Relaxed structures: Cs2RbKF4

In Cs2RbKF4, a fraction x of the F atoms was replaced by Cl. Every composition used one cell of 8 atoms with 4 of these sites, and the atoms and the lattice relaxed.

Cs2RbKF4 (P2/m), relaxed in r2SCAN (our DFT code):
{"group": "P2/m", "cell": {"a": 7.029, "b": 4.058, "c": 7.059, "beta": 109.35}, "sites": [["Cs", "1a", 0, 0, 0], ["Cs", "1e", 0.5, 0.5, 0], ["F", "2m", 0.2495, 0, 0.7276], ["F", "2n", 0.2645, 0.5, 0.2752], ["K", "1g", 0.5, 0, 0.5], ["Rb", "1f", 0, 0.5, 0.5]]}

Cs2RbKF4 (P2/m), relaxed in optPBE-vdW (VASP):
{"group": "P2/m", "cell": {"a": 7.109, "b": 4.104, "c": 7.139, "beta": 109.36}, "sites": [["Cs", "1a", 0, 0, 0], ["Cs", "1e", 0.5, 0.5, 0], ["F", "2m", 0.2495, 0, 0.7283], ["F", "2n", 0.2642, 0.5, 0.2747], ["K", "1g", 0.5, 0, 0.5], ["Rb", "1f", 0, 0.5, 0.5]]}

Cs2RbKF4 (P2/m), relaxed in r2SCAN+D3(BJ) (our DFT code):
{"group": "P2/m", "cell": {"a": 6.99, "b": 4.035, "c": 7.019, "beta": 109.35}, "sites": [["Cs", "1a", 0, 0, 0], ["Cs", "1e", 0.5, 0.5, 0], ["F", "2m", 0.2496, 0, 0.7271], ["F", "2n", 0.2649, 0.5, 0.2758], ["K", "1g", 0.5, 0, 0.5], ["Rb", "1f", 0, 0.5, 0.5]]}

Cs2RbKF4 (P2/m), relaxed in PBEsol+D3(BJ) (SIESTA):
{"group": "P2/m", "cell": {"a": 6.885, "b": 3.974, "c": 6.929, "beta": 109.33}, "sites": [["Cs", "1a", 0, 0, 0], ["Cs", "1e", 0.5, 0.5, 0], ["F", "2m", 0.2497, 0, 0.7301], ["F", "2n", 0.2634, 0.5, 0.2729], ["K", "1g", 0.5, 0, 0.5], ["Rb", "1f", 0, 0.5, 0.5]]}

Cs2RbKClF3 (Pm), relaxed in PBEsol (our DFT code):
{"group": "Pm", "cell": {"a": 7.316, "b": 4.251, "c": 7.417, "beta": 106.76}, "sites": [["Cl", "1a", 0.2629, 0, 0.7291], ["Cs", "1a", 0.9746, 0, 0.0028], ["Cs", "1b", 0.507, 0.5, 0.0539], ["F", "1a", 0.7455, 0, 0.2803], ["F", "1b", 0.2048, 0.5, 0.2151], ["F", "1b", 0.7448, 0.5, 0.7122], ["K", "1a", 0.5702, 0, 0.5385], ["Rb", "1b", 0.9901, 0.5, 0.4682]]}

Cs2RbKClF3 (Pm), relaxed in PBEsol+D3(BJ) (SIESTA):
{"group": "Pm", "cell": {"a": 7.213, "b": 4.152, "c": 7.219, "beta": 108.42}, "sites": [["Cl", "1a", 0.2494, 0, 0.7251], ["Cs", "1a", 0.992, 0, 0.0181], ["Cs", "1b", 0.5264, 0.5, 0.0295], ["F", "1a", 0.747, 0, 0.2745], ["F", "1b", 0.2568, 0.5, 0.2551], ["F", "1b", 0.7405, 0.5, 0.7278], ["K", "1a", 0.52, 0, 0.4943], ["Rb", "1b", 0.9677, 0.5, 0.4756]]}

Cs2RbKCl2F2 (P2/m), unstable to distortion according to a learned potential, relaxed in PBEsol (our DFT code):
{"group": "P2/m", "cell": {"a": 7.672, "b": 4.505, "c": 7.699, "beta": 108.12}, "sites": [["Cl", "2m", 0.2507, 0, 0.7231], ["Cs", "1a", 0, 0, 0], ["Cs", "1e", 0.5, 0.5, 0], ["F", "2n", 0.2505, 0.5, 0.2486], ["K", "1g", 0.5, 0, 0.5], ["Rb", "1f", 0, 0.5, 0.5]]}

Cs2RbKCl2F2 (P2/m), unstable to distortion according to a learned potential, relaxed in optPBE-vdW (VASP):
{"group": "P2/m", "cell": {"a": 7.783, "b": 4.562, "c": 7.817, "beta": 108.33}, "sites": [["Cl", "2m", 0.2506, 0, 0.7234], ["Cs", "1a", 0, 0, 0], ["Cs", "1e", 0.5, 0.5, 0], ["F", "2n", 0.2541, 0.5, 0.2578], ["K", "1g", 0.5, 0, 0.5], ["Rb", "1f", 0, 0.5, 0.5]]}

Cs2RbKCl2F2 (P2/m), unstable to distortion according to a learned potential, relaxed in r2SCAN+D3(BJ) (our DFT code):
{"group": "P2/m", "cell": {"a": 7.69, "b": 4.513, "c": 7.745, "beta": 108.15}, "sites": [["Cl", "2m", 0.2505, 0, 0.7219], ["Cs", "1a", 0, 0, 0], ["Cs", "1e", 0.5, 0.5, 0], ["F", "2n", 0.2526, 0.5, 0.255], ["K", "1g", 0.5, 0, 0.5], ["Rb", "1f", 0, 0.5, 0.5]]}

Cs2RbKCl2F2 (P2/m), unstable to distortion according to a learned potential, relaxed in PBEsol+D3(BJ) (SIESTA):
{"group": "P2/m", "cell": {"a": 7.566, "b": 4.433, "c": 7.587, "beta": 108.3}, "sites": [["Cl", "2m", 0.2507, 0, 0.7237], ["Cs", "1a", 0, 0, 0], ["Cs", "1e", 0.5, 0.5, 0], ["F", "2n", 0.2521, 0.5, 0.2525], ["K", "1g", 0.5, 0, 0.5], ["Rb", "1f", 0, 0.5, 0.5]]}

Cs2RbKCl3F (Pm), relaxed in PBEsol (our DFT code):
{"group": "Pm", "cell": {"a": 7.854, "b": 4.67, "c": 7.88, "beta": 107.4}, "sites": [["Cl", "1a", 0.2584, 0, 0.7307], ["Cl", "1a", 0.7491, 0, 0.2811], ["Cl", "1b", 0.2543, 0.5, 0.2608], ["Cs", "1a", 0.9748, 0, 0.9748], ["Cs", "1b", 0.5306, 0.5, 0.9783], ["F", "1b", 0.7851, 0.5, 0.7753], ["K", "1a", 0.469, 0, 0.4695], ["Rb", "1b", 0.9787, 0.5, 0.5295]]}

Cs2RbKCl3F (Pm), relaxed in PBEsol+D3(BJ) (SIESTA):
{"group": "Pm", "cell": {"a": 7.718, "b": 4.515, "c": 7.759, "beta": 108.71}, "sites": [["Cl", "1a", 0.2513, 0, 0.7288], ["Cl", "1a", 0.7496, 0, 0.2745], ["Cl", "1b", 0.2604, 0.5, 0.2675], ["Cs", "1a", 0.9755, 0, 0.9758], ["Cs", "1b", 0.5216, 0.5, 0.9809], ["F", "1b", 0.7516, 0.5, 0.7435], ["K", "1a", 0.5089, 0, 0.509], ["Rb", "1b", 0.9811, 0.5, 0.52]]}

Cs2RbKCl4 (P2/m), relaxed in PBEsol (our DFT code):
{"group": "P2/m", "cell": {"a": 8.12, "b": 4.688, "c": 8.178, "beta": 109.3}, "sites": [["Cl", "2m", 0.2492, 0, 0.7315], ["Cl", "2n", 0.2622, 0.5, 0.2715], ["Cs", "1a", 0, 0, 0], ["Cs", "1e", 0.5, 0.5, 0], ["K", "1g", 0.5, 0, 0.5], ["Rb", "1f", 0, 0.5, 0.5]]}

Cs2RbKCl4 (P2/m), relaxed in optPBE-vdW (VASP):
{"group": "P2/m", "cell": {"a": 8.231, "b": 4.75, "c": 8.307, "beta": 109.26}, "sites": [["Cl", "2m", 0.2492, 0, 0.7297], ["Cl", "2n", 0.2635, 0.5, 0.2736], ["Cs", "1a", 0, 0, 0], ["Cs", "1e", 0.5, 0.5, 0], ["K", "1g", 0.5, 0, 0.5], ["Rb", "1f", 0, 0.5, 0.5]]}

Cs2RbKCl4 (P2/m), relaxed in r2SCAN+D3(BJ) (our DFT code):
{"group": "P2/m", "cell": {"a": 8.136, "b": 4.695, "c": 8.248, "beta": 109.16}, "sites": [["Cl", "2m", 0.2492, 0, 0.7289], ["Cl", "2n", 0.264, 0.5, 0.2745], ["Cs", "1a", 0, 0, 0], ["Cs", "1e", 0.5, 0.5, 0], ["K", "1g", 0.5, 0, 0.5], ["Rb", "1f", 0, 0.5, 0.5]]}

Cs2RbKCl4 (P2/m), relaxed in PBEsol+D3(BJ) (SIESTA):
{"group": "P2/m", "cell": {"a": 7.991, "b": 4.612, "c": 8.051, "beta": 109.3}, "sites": [["Cl", "2m", 0.2495, 0, 0.7306], ["Cl", "2n", 0.2632, 0.5, 0.2727], ["Cs", "1a", 0, 0, 0], ["Cs", "1e", 0.5, 0.5, 0], ["K", "1g", 0.5, 0, 0.5], ["Rb", "1f", 0, 0.5, 0.5]]}
